Relaxed structures: AlN

One point defect at a time was put into strained AlN: N vacancy; Al vacancy; Al interstitial. The perfect cell has 36 atoms. Its lattice was held, and the atoms relaxed.

AlN (P63mc), under +1% of biaxial strain in the (0001) plane, relaxed in PBEsol:
{"group": "P6_3mc", "cell": {"a": 3.138, "c": 4.96}, "sites": [["Al", "2b", "1/3", "2/3", 0.9979], ["N", "2b", "1/3", "2/3", 0.3821]]}

A neutral N vacancy in AlN (P63mc), under +1% of biaxial strain in the (0001) plane, 36-atom cell, spin-polarized, relaxed in PBEsol:
{"group": "R3m", "cell": {"a": 9.413, "c": 14.88}, "sites": [["Al", "3a", 0, 0, 0.2766], ["Al", "3a", 0, 0, 0.6111], ["Al", "3a", 0, 0, 0.9468], ["Al", "9b", 0.1102, 0.2203, 0.109], ["Al", "9b", 0.1106, 0.2213, 0.4439], ["Al", "9b", 0.1107, 0.5553, 0.444], ["Al", "18c", 0.0004, 0.3337, 0.2771], ["N", "3a", 0, 0, 0.4047], ["N", "3a", 0, 0, 0.7391], ["N", "9b", 0.1108, 0.2217, 0.2376], ["N", "9b", 0.1109, 0.2218, 0.5719], ["N", "9b", 0.1109, 0.2219, 0.9061], ["N", "18c", 0.0001, 0.3344, 0.0716]]}

A neutral Al vacancy in AlN (P63mc), under +1% of biaxial strain in the (0001) plane, 36-atom cell, spin-polarized, relaxed in PBEsol:
{"group": "R3m", "cell": {"a": 9.413, "c": 14.88}, "sites": [["Al", "3a", 0, 0, 0.2749], ["Al", "3a", 0, 0, 0.6103], ["Al", "9b", 0.1079, 0.5539, 0.7759], ["Al", "9b", 0.1103, 0.2206, 0.7773], ["Al", "9b", 0.1108, 0.2217, 0.4432], ["Al", "18c", 0.0004, 0.3305, 0.6114], ["N", "3a", 0, 0, 0.0857], ["N", "3a", 0, 0, 0.4038], ["N", "3a", 0, 0, 0.7385], ["N", "9b", 0.0873, 0.5437, 0.5688], ["N", "9b", 0.1093, 0.5546, 0.9049], ["N", "9b", 0.1104, 0.2207, 0.5714], ["N", "18c", 0.0015, 0.3339, 0.405]]}

A neutral Al interstitial in AlN (P63mc), under +1% of biaxial strain in the (0001) plane, 36-atom cell, spin-polarized, relaxed in PBEsol:
37
Lattice="4.7067 -2.7174 4.9598 -4.7067 -2.7174 4.9598 0 -5.4348 -4.9598" pbc="T T T"
N -1.479 -6.376 -3.109
N 1.6 -6.322 -3.084
N -0.13 -3.702 -2.349
N -2.942 -7.367 -0.827
N 3.178 -7.24 -0.694
N 0.035 -7.3 -0.585
N 1.658 -4.539 -0.599
N 0.071 -1.76 -0.504
N -1.603 -4.652 -0.371
Al 1.582 -6.335 -0.217
Al 0.04 -3.65 -0.181
Al -1.573 -6.454 0.009
Al 3.747 -6.178 0.985
N 1.851 -6.38 1.73
N -1.573 -6.413 1.848
N 0.062 -3.697 1.847
N 0.111 -9.072 1.936
N -3.115 -3.737 1.867
N 3.198 -3.6 1.923
Al 0.116 -7.14 2.161
Al -1.505 -4.605 2.444
Al 0.065 -1.889 2.404
Al -3.148 -7.242 2.47
Al 1.646 -4.541 2.454
Al 3.044 -7.501 2.793
N 0.2 -6.99 3.956
Al 0.327 -8.891 4.133
N -1.501 -4.601 4.386
N 1.679 -4.541 4.396
Al -1.408 -6.494 4.925
Al 0.065 -3.695 4.906
Al -3.058 -3.637 4.928
Al 3.23 -3.578 4.918
Al 1.598 -6.369 4.959
Al 1.726 -4.668 7.244
Al -1.558 -4.529 7.341
Al 0.039 -7.217 7.537
